In7P2Sb5 (R3m)

In7P2Sb5 was built from Ga7P2Sb5 (R3m; itself made from GaSb by substitution) by replacing Ga by In.

r2SCAN: meta-GGA DFT (our DFT code), gave the structure
PBEsol: plane-wave DFT (our DFT code), relaxed for itself

Computing times, on virtual CPUs of a shared AMD EPYC server
Method | k-points | One run
r2SCAN (our DFT code) | 6×6×6 | 1.8 min on 2 CPUs
PBEsol (our DFT code) | 6×6×6 | 2 min on 1 CPU
TASK (VASP) | 6×6×6 | not given
HSE06 (our DFT code) | 4×4×4 | 2.3 min on 6 CPUs
HISS+SOC (our DFT code) | 4×4×4 | 4.9 min on 16 CPUs
One run is the wall time to compute the 14-atom cell from scratch, at fixed geometry with those k-points, plus any analysis of its bands, orbitals and charges, which differs between methods.

The formation energy's elemental references include orthorhombic P. For the thermal conductivity, force constants were fitted to randomly displaced supercells, with k-meshes of their own, for the phonons' Boltzmann equation with three-phonon, four-phonon and isotope scattering. The crystal is perfect, ordered and at its 0 K volume, and conduction and scattering by electrons are left out. With r2SCAN or PBEsol, half of about 90 measured crystals came within a fifth and nine in ten within a factor of 2, not counting the softest and most anharmonic, for which no value is given. Where a gap was too narrow for Born charges, long-range dipole forces are left out, which in tests changed a value by up to about 10%. A random alloy can conduct several times less than an ordered one, and tens of times less if its masses differ widely. A learned potential lacks long-range dipole forces, and is typically 10 to 25% from DFT.

The crystal is trigonal (R3m). Its primitive cell in fractional coordinates:
a, b, c = 4.508, 4.508, 25.927 Å; α, β, γ = 94.99°, 94.99°, 60°
P 0.6089 0.6089 0.8267
P 0.0342 0.0342 0.1028
In 0.0011 0.0011 0.0034
In 0.2847 0.2847 0.8541
In 0.5758 0.5758 0.7274
In 0.8594 0.8594 0.5783
In 0.143 0.143 0.4289
In 0.4265 0.4265 0.2795
In 0.7099 0.7099 0.1298
Sb 0.3213 0.3213 0.964
Sb 0.8958 0.8958 0.6875
Sb 0.1795 0.1795 0.5384
Sb 0.4631 0.4631 0.3892
Sb 0.7467 0.7467 0.2401

At 0 K, r2SCAN finds no imaginary vibration at the zone centre.

Property | Method and value
Formation energy (eV/atom) | r2SCAN gives −0.229, PBEsol gives −0.064
Volume per atom (Å³) | r2SCAN gives 32.43, PBEsol gives 31.88
Mean lattice thermal conductivity at 300 K (W/(m K)) | r2SCAN gives 9.5, PBEsol gives 7.1
Bulk modulus (GPa) | PBEsol gives 47

It has no band gap in r2SCAN.